Crystal record: Sn5SiC4 (R3m)

Sn5SiC4 was modelled from Ge5SiC4 (R3m; itself made from Ge by substitution) by replacing Ge by Sn.

How was it computed?
r2SCAN+rVV10: meta-GGA DFT (VASP), gave the structure

Computing times, on virtual CPUs of a shared AMD EPYC server
Method | k-points | One run
r2SCAN+rVV10 (VASP) | 11×11×11 | 4.5 min on 16 CPUs
MS-PBEl (VASP) | 11×11×11 | 6.5 min on 8 CPUs
One run is the wall time to compute the 10-atom cell from scratch, at fixed geometry with those k-points, plus any analysis of its bands, orbitals and charges, which differs between methods.

A machine-learned potential finds that this structure, once disturbed, distorts and gains at least 178 meV per atom. The formation energy's elemental references include diamond-cubic C. The density of states is a broadened average over interpolated bands, and can be 20% or more from the value at the Fermi level itself.

What does the calculation predict?
Formation energy (eV/atom): r2SCAN+rVV10 gives 0.685
Volume per atom (Å³): r2SCAN+rVV10 gives 17.08
Density of states at E_F (states/eV per atom): r2SCAN+rVV10 gives 0.35

It has no band gap in r2SCAN+rVV10.

What is known of its stability?
In r2SCAN+rVV10 it is unstable against its elements.

Where are the atoms?
Trigonal, R3m (No. 160, hexagonal axes), with a = 3.117 Å, c = 60.923 Å
C 3a (0, 0, 0.7813), 3a (0, 0, 0.8061), 3a (0, 0, 0.1809), 3a (0, 0, 0.5223)
Si 3a (0, 0, 0.1502)
Sn 3a (0, 0, 0.9948), 3a (0, 0, 0.3806), 3a (0, 0, 0.4290), 3a (0, 0, 0.5599), 3a (0, 0, 0.9449)